Relaxed structures: YCuHf2N4

In YCuHf2N4, every Y atom was replaced by Sc, Ce or Bi. Each began in the structure of YCuHf2N4, and the atoms and the lattice relaxed within its symmetry.

YCuHf2N4 (Cmcm), relaxed in PBEsol (our DFT code):
{"group": "Cmcm", "cell": {"a": 3.218, "b": 10.65, "c": 11.006}, "sites": [["Cu", "4c", 0, 0.1556, 0.25], ["Hf", "8f", 0, 0.3674, 0.5567], ["N", "4a", 0, 0, 0], ["N", "4c", 0, 0.4557, 0.75], ["N", "8f", 0, 0.268, 0.1106], ["Y", "4c", 0, 0.1084, 0.75]]}

YCuHf2N4 (Cmcm), relaxed in WC (SIESTA):
{"group": "Cmcm", "cell": {"a": 3.225, "b": 10.677, "c": 11.022}, "sites": [["Cu", "4c", 0, 0.1549, 0.25], ["Hf", "8f", 0, 0.3677, 0.5564], ["N", "4a", 0, 0, 0], ["N", "4c", 0, 0.4567, 0.75], ["N", "8f", 0, 0.268, 0.1101], ["Y", "4c", 0, 0.1091, 0.75]]}

BiCuHf2N4 (Cmcm), unstable to distortion according to a learned potential, relaxed in WC (SIESTA):
{"group": "Cmcm", "cell": {"a": 3.282, "b": 10.91, "c": 11.393}, "sites": [["Bi", "4c", 0, 0.0935, 0.75], ["Cu", "4c", 0, 0.183, 0.25], ["Hf", "8f", 0, 0.3655, 0.555], ["N", "4a", 0, 0, 0], ["N", "4c", 0, 0.4395, 0.75], ["N", "8f", 0, 0.2597, 0.0987]]}
